Relaxed structures: W2Mo2S5Se3

In W2Mo2S5Se3, one S atom in 15 (site 4 of 5) was replaced by Cl or Sb. All runs used one cell of 36 atoms, in which the atoms and the lattice relaxed.

Cl substituting for S (site 4 of 5) in W2Mo2S5Se3 (P3m1), 1 in 15, relaxed in r2SCAN+D3(BJ) (VASP):
{"group": "P31m", "cell": {"a": 5.571, "c": 25.224}, "sites": [["Cl", "1a", 0, 0, 0.3142], ["Mo", "1a", 0, 0, 0.1258], ["Mo", "1a", 0, 0, 0.6204], ["Mo", "2b", "1/3", "2/3", 0.1258], ["Mo", "2b", "1/3", "2/3", 0.6204], ["S", "1a", 0, 0, 0.4366], ["S", "1a", 0, 0, 0.8121], ["S", "1a", 0, 0, 0.9348], ["S", "2b", "1/3", "2/3", 0.3163], ["S", "2b", "1/3", "2/3", 0.4413], ["S", "2b", "1/3", "2/3", 0.8121], ["S", "2b", "1/3", "2/3", 0.9347], ["S", "3c", 0, 0.3331, 0.5599], ["Se", "3c", 0, 0.3334, 0.1928], ["Se", "3c", 0, 0.3334, 0.6878], ["Se", "3c", 0, 0.3334, 0.0588], ["W", "3c", 0, 0.3332, 0.8734], ["W", "3c", 0, 0.3489, 0.3789]]}

Cl substituting for S (site 4 of 5) in W2Mo2S5Se3 (P3m1), 1 in 15, relaxed in PBE+D3(BJ) (GPAW):
{"group": "P31m", "cell": {"a": 5.533, "c": 24.686}, "sites": [["Cl", "1a", 0, 0, 0.3124], ["Mo", "1a", 0, 0, 0.1257], ["Mo", "1a", 0, 0, 0.6204], ["Mo", "2b", "1/3", "2/3", 0.1257], ["Mo", "2b", "1/3", "2/3", 0.6204], ["S", "1a", 0, 0, 0.4397], ["S", "1a", 0, 0, 0.8101], ["S", "1a", 0, 0, 0.9367], ["S", "2b", "1/3", "2/3", 0.3145], ["S", "2b", "1/3", "2/3", 0.4428], ["S", "2b", "1/3", "2/3", 0.8101], ["S", "2b", "1/3", "2/3", 0.9367], ["S", "3c", 0, 0.667, 0.5581], ["Se", "3c", 0, 0.6664, 0.1948], ["Se", "3c", 0, 0.6666, 0.69], ["Se", "3c", 0, 0.6667, 0.0566], ["W", "3c", 0, 0.6571, 0.3788], ["W", "3c", 0, 0.6669, 0.8734]]}

Sb substituting for S (site 4 of 5) in W2Mo2S5Se3 (P3m1), 1 in 15, relaxed in r2SCAN+D3(BJ) (VASP):
{"group": "P31m", "cell": {"a": 5.596, "c": 25.406}, "sites": [["Mo", "1a", 0, 0, 0.3786], ["Mo", "1a", 0, 0, 0.8768], ["Mo", "2b", "1/3", "2/3", 0.3786], ["Mo", "2b", "1/3", "2/3", 0.8774], ["S", "1a", 0, 0, 0.0669], ["S", "1a", 0, 0, 0.1882], ["S", "1a", 0, 0, 0.5591], ["S", "2b", "1/3", "2/3", 0.0669], ["S", "2b", "1/3", "2/3", 0.1882], ["S", "2b", "1/3", "2/3", 0.5557], ["S", "2b", "1/3", "2/3", 0.6774], ["S", "3c", 0, 0.3331, 0.4384], ["Sb", "1a", 0, 0, 0.6946], ["Se", "3c", 0, 0.3325, 0.9434], ["Se", "3c", 0, 0.3334, 0.312], ["Se", "3c", 0, 0.3348, 0.8109], ["W", "3c", 0, 0.3333, 0.1276], ["W", "3c", 0, 0.3397, 0.6168]]}

Sb substituting for S (site 4 of 5) in W2Mo2S5Se3 (P3m1), 1 in 15, relaxed in PBE+D3(BJ) (GPAW):
{"group": "P31m", "cell": {"a": 5.56, "c": 24.756}, "sites": [["Mo", "1a", 0, 0, 0.3791], ["Mo", "1a", 0, 0, 0.8754], ["Mo", "2b", "1/3", "2/3", 0.3792], ["Mo", "2b", "1/3", "2/3", 0.876], ["S", "1a", 0, 0, 0.0643], ["S", "1a", 0, 0, 0.1901], ["S", "1a", 0, 0, 0.5582], ["S", "2b", "1/3", "2/3", 0.0643], ["S", "2b", "1/3", "2/3", 0.19], ["S", "2b", "1/3", "2/3", 0.5548], ["S", "2b", "1/3", "2/3", 0.6812], ["S", "3c", 0, 0.3329, 0.4409], ["Sb", "1a", 0, 0, 0.698], ["Se", "3c", 0, 0.3326, 0.9444], ["Se", "3c", 0, 0.3335, 0.3101], ["Se", "3c", 0, 0.3344, 0.8071], ["W", "3c", 0, 0.3333, 0.1272], ["W", "3c", 0, 0.3401, 0.6183]]}
